Crystal record: NaSnS2 (Imma)

This crystal was modelled from NaSnS2 (R-3m) by rearranging the Na and Sn atoms into a pattern of space group Imma.

We optimised the atoms and lattice with plane-wave PBEsol in VASP, keeping the symmetry. For comparison we relaxed it with the machine-learned potential SevenNet-l3i5.

Computing times, on virtual CPUs of a shared server
Method | k-points | One run
PBEsol (VASP) | 5×5×5 | 1.8 min on 6 CPUs
SevenNet-l3i5 | n/a | 1.1 s on 1 CPU
One run is the wall time to compute the 16-atom cell from scratch, at fixed geometry with those k-points, plus any analysis of its bands, orbitals and charges, which differs between methods.

The density of states is a broadened average over interpolated bands, and can be 20% or more from the value at the Fermi level itself. The formation energy's elemental references include the S8 molecule.

Property | PBEsol | SevenNet-l3i5
Formation energy (eV/atom) | −0.742 | −0.718
Volume per atom (Å³) | 21.40 | 22.41
Bulk modulus (GPa) | n/a | 44
Density of states within 0.4 eV of E_F (states/eV per atom) | 0.26 | n/a

It has no band gap in PBEsol, and the states at the Fermi level are mainly S p and Sn s.

At 0 K, SevenNet-l3i5 finds it unstable, with imaginary vibration at the zone centre (down to 36i cm⁻¹).

The crystal is orthorhombic (Imma). Its primitive cell in POSCAR format:
NaSnS2
1.0
3.933 6.8014 0.2097
-7.6806 0.1065 -0.301
-0.192 4.6151 6.5324
Na Sn S
4 4 8
Direct
0.5 0.5 0.5
0.5 0 0.5
0 0.5 0.5
0 0 0
0 0 0.5
0 0.5 0
0.5 0 0
0.5 0.5 0
0.5 0.75 0.7623
0.5 0.25 0.7792
0.9727 0.7364 0.7636
0.9727 0.2364 0.7636
0.5 0.75 0.2208
0.5 0.25 0.2377
0.0273 0.7636 0.2364
0.0273 0.2636 0.2364